Computed properties of La6AgIn (P-6m2)

This crystal was built from Eu6CdIn (P-6m2; itself made from Sc3In by substitution) by replacing Cd by Ag, then replacing Eu by La.

Method
The geometry is from PBEsol (420 eV cutoff) under symmetry constraints. Values from the machine-learned potential MACE-MPA-0 and r2SCAN follow a separate relaxation.

Computing times, on virtual CPUs of a shared Intel Xeon (Granite Rapids) server
Method | k-points | One run
PBEsol | 6×6×6 | 32 s on 1 CPU
r2SCAN | 6×6×6 | 1.7 min on 1 CPU
MACE-MPA-0 | n/a | under 1 s on 1 CPU
One run is the wall time to compute the 8-atom cell from scratch, at fixed geometry with those k-points, plus any analysis of its bands, orbitals and charges, which differs between methods.

A machine-learned potential finds that this structure, once disturbed, distorts and gains at least 24 meV per atom. The density of states is a broadened average over interpolated bands, and can be 20% or more from the value at the Fermi level itself.

Structure
The crystal is hexagonal (P-6m2). Its primitive cell in JSON:
{"lattice_angstrom": [[7.0981, 0.0, 0.0], [-3.5491, 6.1472, 0.0], [0.0, 0.0, 5.4505]], "species": ["Ag", "In", "La", "La", "La", "La", "La", "La"], "fractional": [[0.0, 0.0, 0.0], [0.3333, 0.6667, 0.5], [0.491, 0.509, 0.0], [0.3046, 0.1523, 0.5], [0.8477, 0.6954, 0.5], [0.491, 0.9819, 0.0], [0.0181, 0.509, 0.0], [0.8477, 0.1523, 0.5]]}

Properties
Property | PBEsol | MACE-MPA-0 | r2SCAN
Formation energy (eV/atom) | −0.165 | −0.157 | −0.204
Volume per atom (Å³) | 29.73 | 31.76 | 31.75
Bulk modulus (GPa) | 42 | 35 | n/a
Density of states at E_F (states/eV per atom) | 1.22 | n/a | 1.23
Shear modulus (GPa) | 13 | 10 | n/a
Highest phonon at Γ (cm⁻¹) | 135 | 130 | n/a

It has no band gap in PBEsol, and the states at the Fermi level are mainly La d.

Stability
At 0 K, PBEsol finds it unstable, with imaginary vibration at the zone centre (down to 45i cm⁻¹).